Crystal record: Ca2Al3 (Fdd2)

The starting structure is a calculated one from the Alexandria database (agm003204820).

Method
Structure relaxed by r2SCAN in a DFT program. Relaxed separately: the hybrid HSE06 and PBEsol.

Computing times, on virtual CPUs of a shared Intel Xeon server
Method | k-points | One run
r2SCAN | 6×6×6 | 2.6 min on 1 CPU
PBEsol | 6×6×6 | 1.8 min on 1 CPU
r2SCAN+D3(BJ)+SOC | 6×6×6 | 3.8 min on 2 CPUs
HSE06 | 6×6×6 | 2.6 min on 6 CPUs
One run is the wall time to compute the 10-atom cell from scratch, at fixed geometry with those k-points, plus any analysis of its bands, orbitals and charges, which differs between methods.

The resistivity is only the part that phonons cause in a perfect, ordered crystal, by the Boltzmann equation with harmonic phonons and no thermal expansion. In tests, half of 74 compounds measured 1.1 to 2 times r2SCAN's value, or 1.2 to 2.1 times PBEsol's, in part from their defects. A quarter measured more, carbides often several times as much, and a few about a third less than was computed. The mean over directions is the inverse of the mean conductivity, and is near a polycrystal's value. HSE06 tends to make a metal's bands too wide and its moments too large, so a GGA is often nearer to measurement. The density of states is a broadened average over interpolated bands, and can be 20% or more from the value at the Fermi level itself.

Properties
Property | Method and value
Formation energy (eV/atom) | r2SCAN gives −0.281, HSE06 gives −0.254, PBEsol gives −0.250
Volume per atom (Å³) | r2SCAN gives 24.46, HSE06 gives 24.64, PBEsol gives 23.81
Resistivity from phonons at 300 K (mean over directions), in μΩ cm | r2SCAN gives 58.9, PBEsol gives 53.4
Bulk modulus (GPa) | PBEsol gives 47
Density of states at E_F (states/eV per atom) | r2SCAN gives 0.46, HSE06 gives 0.37, PBEsol gives 0.49
Shear modulus (GPa) | PBEsol gives 29

It has no band gap in r2SCAN, and the states at the Fermi level are mainly Al p. It has none in HSE06 either.

Stability
At 0 K, r2SCAN finds no imaginary vibration in a supercell of 80 atoms.

Structure
Orthorhombic, Fdd2 (No. 43), with a = 10.175 Å, b = 15.759 Å, c = 6.102 Å
Al 8a (0, 0, 0.226), 16b (0.0769, 0.1240, 0.504)
Ca 16b (0.3302, 0.0501, 0.249)